Relaxed structures: Si6C5Ge

One point defect at a time was put into Si6C5Ge: Ge-on-C antisite (site 3 of 3); C-on-Si antisite (site 2 of 4). The perfect cell has 48 atoms. Its lattice was held, and the atoms relaxed.

A neutral Ge-on-C antisite (site 3 of 3) in Si6C5Ge (Pmm2), 48-atom cell, relaxed in r2SCAN (VASP):
{"group": "Amm2", "cell": {"a": 9.814, "b": 12.549, "c": 9.072}, "sites": [["C", "2b", 0.5, 0, 0.3787], ["C", "4c", 0.1823, 0, 0.8744], ["C", "4c", 0.1884, 0, 0.3773], ["C", "4e", 0.5, 0.2452, 0.3773], ["C", "8f", 0.1862, 0.2469, 0.8761], ["C", "8f", 0.3425, 0.1272, 0.1336], ["C", "8f", 0.3428, 0.1282, 0.6203], ["Ge", "2b", 0.5, 0, 0.8791], ["Ge", "4d", 0, 0.1227, 0.1345], ["Ge", "4d", 0, 0.1266, 0.6289], ["Si", "2a", 0, 0, 0.449], ["Si", "2a", 0, 0, 0.9455], ["Si", "4c", 0.3184, 0, 0.0242], ["Si", "4c", 0.3425, 0, 0.5049], ["Si", "4d", 0, 0.2457, 0.9487], ["Si", "4e", 0.5, 0.1224, 0.256], ["Si", "4e", 0.5, 0.1423, 0.7363], ["Si", "8f", 0.1983, 0.1271, 0.2653], ["Si", "8f", 0.1999, 0.1247, 0.7573], ["Si", "8f", 0.34, 0.2478, 0.003]]}

A neutral Ge-on-C antisite (site 3 of 3) in Si6C5Ge (Pmm2), 48-atom cell, relaxed in PBEsol (VASP):
{"group": "Amm2", "cell": {"a": 9.926, "b": 12.345, "c": 9.065}, "sites": [["C", "2b", 0.5, 0, 0.3794], ["C", "4c", 0.1861, 0, 0.8728], ["C", "4c", 0.1925, 0, 0.3817], ["C", "4e", 0.5, 0.2455, 0.3783], ["C", "8f", 0.1861, 0.2454, 0.878], ["C", "8f", 0.3428, 0.1277, 0.1351], ["C", "8f", 0.3446, 0.1283, 0.6203], ["Ge", "2b", 0.5, 0, 0.8822], ["Ge", "4d", 0, 0.1086, 0.1425], ["Ge", "4d", 0, 0.132, 0.6256], ["Si", "2a", 0, 0, 0.445], ["Si", "2a", 0, 0, 0.923], ["Si", "4c", 0.3175, 0, 0.0249], ["Si", "4c", 0.3449, 0, 0.5054], ["Si", "4d", 0, 0.2327, 0.9464], ["Si", "4e", 0.5, 0.1224, 0.2561], ["Si", "4e", 0.5, 0.1426, 0.7358], ["Si", "8f", 0.2006, 0.1268, 0.2683], ["Si", "8f", 0.2012, 0.1249, 0.7537], ["Si", "8f", 0.3408, 0.2473, 0.0024]]}

A neutral C-on-Si antisite (site 2 of 4) in Si6C5Ge (Pmm2), 48-atom cell, relaxed in r2SCAN (VASP):
48
Lattice="-6.2747 0 -4.536 6.2747 0 -4.536 0 -9.8138 0" pbc="T T T"
Si -1.528 -6.464 -7.957
Si 1.528 -6.464 -7.957
Si -1.219 -9.796 -7.249
Si 1.219 -9.796 -7.249
C -1.568 -4.907 -6.842
C 1.568 -4.907 -6.842
C -1.552 -1.867 -6.775
C 1.552 -1.867 -6.775
C -1.359 -7.908 -6.648
C 1.359 -7.908 -6.648
Si -3.158 -1.936 -5.761
Si 3.158 -1.936 -5.761
Si -3.097 -7.872 -5.732
Si 3.097 -7.872 -5.732
C 0 -7.748 -5.7
Si -3.151 -4.923 -5.72
Si 0 -4.944 -5.732
Si 3.151 -4.923 -5.72
Si 0 -1.984 -5.677
Ge 0 -9.635 -4.746
C 0 -6.535 -4.676
C -3.154 -3.403 -4.577
C 3.154 -3.403 -4.577
Ge -3.405 -9.804 -4.489
Ge 3.405 -9.804 -4.489
C -3.164 -6.427 -4.541
C 3.164 -6.427 -4.541
C 0 -3.467 -4.545
Si -1.573 -6.481 -3.502
Si 1.573 -6.481 -3.502
Si -4.709 -3.354 -3.45
Si -1.578 -3.383 -3.483
Si 1.578 -3.383 -3.483
Si 4.709 -3.354 -3.45
Si -1.582 -9.798 -3.061
Si 1.582 -9.798 -3.061
C -1.613 -7.971 -2.31
C 1.613 -7.971 -2.31
C -1.561 -4.928 -2.326
C 1.561 -4.928 -2.326
C -1.57 -1.845 -2.339
C 1.57 -1.845 -2.339
Si 0 -7.822 -1.282
Si 0 -1.989 -1.294
Si 0 -4.91 -1.194
Ge 0 0 -0.205
C 0 -6.415 -0.04
C 0 -3.393 -0.039

A neutral C-on-Si antisite (site 2 of 4) in Si6C5Ge (Pmm2), 48-atom cell, relaxed in PBEsol (VASP):
48
Lattice="-6.1725 0 -4.5326 6.1725 0 -4.5326 0 -9.9262 0" pbc="T T T"
Si -1.505 -6.526 -7.95
Si 1.505 -6.526 -7.95
Si -1.243 -9.899 -7.211
Si 1.243 -9.899 -7.211
C -1.545 -4.96 -6.841
C 1.545 -4.96 -6.841
C -1.523 -1.895 -6.784
C 1.523 -1.895 -6.784
C -1.322 -7.97 -6.644
C 1.322 -7.97 -6.644
Si -3.103 -1.972 -5.752
Si 3.103 -1.972 -5.752
Si -3.039 -7.946 -5.728
Si 3.039 -7.946 -5.728
C 0 -7.803 -5.727
Si -3.1 -4.981 -5.716
Si 0 -5.003 -5.727
Si 3.1 -4.981 -5.716
Si 0 -2.035 -5.669
Ge 0 -9.74 -4.79
C 0 -6.616 -4.691
C -3.103 -3.451 -4.579
C 3.103 -3.451 -4.579
Ge -3.328 -9.915 -4.504
Ge 3.328 -9.915 -4.504
C -3.114 -6.493 -4.542
C 3.114 -6.493 -4.542
C 0 -3.523 -4.544
Si -1.539 -6.553 -3.501
Si 1.539 -6.553 -3.501
Si -1.553 -3.433 -3.474
Si 1.553 -3.433 -3.474
Si -4.633 -3.399 -3.444
Si 4.633 -3.399 -3.444
Si -1.523 -9.917 -3.011
Si 1.523 -9.917 -3.011
C -1.585 -8.056 -2.316
C 1.585 -8.056 -2.316
C -1.535 -4.99 -2.331
C 1.535 -4.99 -2.331
C -1.543 -1.88 -2.341
C 1.543 -1.88 -2.341
Si 0 -7.901 -1.265
Si 0 -2.027 -1.274
Si 0 -4.967 -1.194
Ge 0 0 -0.191
C 0 -6.476 -0.044
C 0 -3.446 -0.041
